Trigonal NaScAg2Cl6 from first principles

The starting structure is a calculated one from the Alexandria database (agm004961110).

VASP relaxed the cell in HSE06, with PBE PAW potentials (Na_pv, Cl, Sc_sv, Ag), a 450 eV cutoff, Gaussian smearing of 0.02 eV, 25% exact exchange screened at 0.2 1/Å, and energies, forces and stresses corrected to twice the k-points along each axis by r2SCAN's change. A copy was also relaxed with r2SCAN (VASP) and the machine-learned potential SevenNet-l3i5.

Computing times, on virtual CPUs of a shared AMD EPYC server
Method | k-points | One run
HSE06 (VASP) | 3×3×3 | not given
r2SCAN (VASP) | 4×4×4 | not given
rSCAN (GPAW) | 4×4×4 | 9.8 min on 6 CPUs
DD-r2SCANH (VASP) | 3×3×3 | not given
HSE06+BSE (VASP) | 4×4×4 | not given
SevenNet-l3i5 | n/a | under 1 s on 1 CPU
One run is the wall time to compute the 10-atom cell from scratch, at fixed geometry with those k-points, plus any analysis of its bands, orbitals and charges, which differs between methods. One run of DD-r2SCANH (VASP) leaves out the run for its permittivity. Semilocal runs correct the energies, forces and stresses of HSE06 (VASP) for a coarse k-mesh, and a single run's time leaves them out. The time of a method with +BSE in its name includes its semilocal bands and screening, but not the run whose gap it borrows.

The HSE06 k-mesh is coarse, which can put its gap about 0.05 eV off.

data_NaScAg2Cl6
_symmetry_space_group_name_H-M 'R3'
_symmetry_Int_Tables_number 146
_cell_length_a 6.831
_cell_length_b 6.831
_cell_length_c 18.241
_cell_angle_alpha 90
_cell_angle_beta 90
_cell_angle_gamma 120
loop_
_atom_site_label
_atom_site_fract_x
_atom_site_fract_y
_atom_site_fract_z
Na1 0 0 0.9987
Cl1 0.0366 0.655 0.2538
Cl2 0.0412 0.3488 0.0949
Sc1 0 0 0.5034
Ag1 0 0 0.2082
Ag2 0 0 0.7134

Band gap (eV): HSE06 gives 4.56, r2SCAN gives 3.08
Formation energy (eV/atom): HSE06 gives −1.546, r2SCAN gives −1.634, SevenNet-l3i5 gives −1.422
Volume per atom (Å³): HSE06 gives 24.57, r2SCAN gives 23.82, SevenNet-l3i5 gives 25.05
Bulk modulus (GPa): SevenNet-l3i5 gives 26

In HSE06 the gap is nearly direct. The hybrid DD-r2SCANH in the program VASP disagrees on the band gap, giving 5.81 eV. Excitons were added by the Bethe-Salpeter equation (HSE06+BSE, in VASP), on r2SCAN bands moved rigidly to the gap of HSE06. In tests, such excitons' binding energies lay 10 to 90% above those of published calculations. The ions are held still. In a polar crystal their screening weakens the real binding, at times severalfold if it is well under 1 eV. The equation's k-mesh and limited bands can put its refractive index 5% off, or 10% near the absorption edge. HSE06's gap is often 1 to 3 eV too narrow in a wide-gap crystal, and about 1 eV in a thin film, which puts the excitons too low by as much, and an index up to 15% too high. In HSE06+BSE, the lowest direct exciton's binding energy is 1.26 eV, the lowest bright exciton's energy is 3.36 eV and the mean refractive index at 589 nm is 1.96. The binding energy counts from the smallest direct gap, and that exciton is bright.

At 0 K, PBEsol in the program GPAW finds no imaginary vibration at the zone centre. OptPBE-vdW in the program VASP relaxes the crystal into a higher symmetry, or very nearly so.